Relaxed structures: Ge7C

The amount of Al in Ge7C was varied, by putting it in place of one Ge atom (site 6 of 7) in cells of 32, 16 and 8 atoms. In each cell the atoms and the lattice relaxed.

Al substituting for Ge (site 6 of 7) in Ge7C (Cm), 3.57% Al, relaxed in PBEsol (GPAW):
32
Lattice="-6.3595 -5.6564 -0.0127 -5.2154 1.8845 -6.6342 7.5026 -1.8855 -6.6102" pbc="T T T"
Ge 2.288 -0.019 -13.138
Ge -3.146 -3.774 -11.985
C -1.167 -3.775 -11.654
Ge -0.695 -1.909 -10.627
Ge -4.66 -3.778 -10.09
Ge 1.688 -1.882 -10.072
Ge -4.182 -5.659 -8.698
Ge 2.18 -3.774 -8.683
Ge -4.152 -1.896 -8.696
Al -1.771 -5.653 -8.329
Ge -8.138 -3.778 -8.298
Ge -1.746 -1.926 -8.286
Ge -7.647 -1.87 -6.8
Ge -1.287 -0.021 -6.765
Ge -1.287 -3.814 -6.721
Ge 5.066 -1.839 -6.709
Ge -5.205 -5.654 -6.545
Ge 1.15 -3.753 -6.517
Ge -5.203 -1.886 -6.545
Ge -4.284 -3.768 -5.34
Ge 2.079 -1.877 -5.323
Ge -4.283 -0.011 -5.337
C -2.316 -3.745 -4.968
C -2.306 -0.014 -5.011
C 4.048 -1.895 -4.948
Ge -1.838 -5.645 -3.981
Ge -8.214 -3.772 -4.029
Ge -1.838 -1.875 -3.987
Ge -5.82 -3.767 -3.486
Ge 0.56 -1.888 -3.444
Ge -5.329 -5.646 -2.073
Ge -2.917 -1.842 -1.661

Al substituting for Ge (site 6 of 7) in Ge7C (Cm), 7.14% Al, relaxed in PBEsol (GPAW):
16
Lattice="6.3806 1.8561 0.0253 -0.0016 7.4297 0.0023 -1.1339 -3.7127 6.6938" pbc="T T T"
Ge 0.022 -0.013 0.088
Ge -0.017 3.725 0.096
Ge 0.951 1.861 1.31
Ge 0.942 5.566 1.336
C 2.934 1.852 1.66
C 2.912 5.578 1.668
Ge 3.374 -0.008 2.673
Ge 3.402 3.724 2.673
Ge 5.8 3.707 3.224
Ge 5.762 7.434 3.207
Ge -0.124 -0.011 4.629
Ge -0.067 3.725 4.616
Al 2.291 0.006 4.948
Ge 2.345 3.718 5.041
Ge 2.825 -1.788 6.607
Ge 2.797 1.797 6.621

Al substituting for Ge (site 6 of 7) in Ge7C (Cm), 14.3% Al, relaxed in PBEsol (GPAW):
8
Lattice="0 -3.5764 0 -6.443 1.7882 -0.0759 1.0924 0 -6.8352" pbc="T T T"
Ge -5.353 -1.788 -6.844
Ge -4.358 0 -5.527
C -2.38 0 -5.183
Ge -1.927 -1.788 -4.142
Ge 0.475 -1.788 -3.621
Ge -5.397 -1.788 -2.176
Al -2.967 -1.788 -1.819
Ge -2.445 0 -0.078
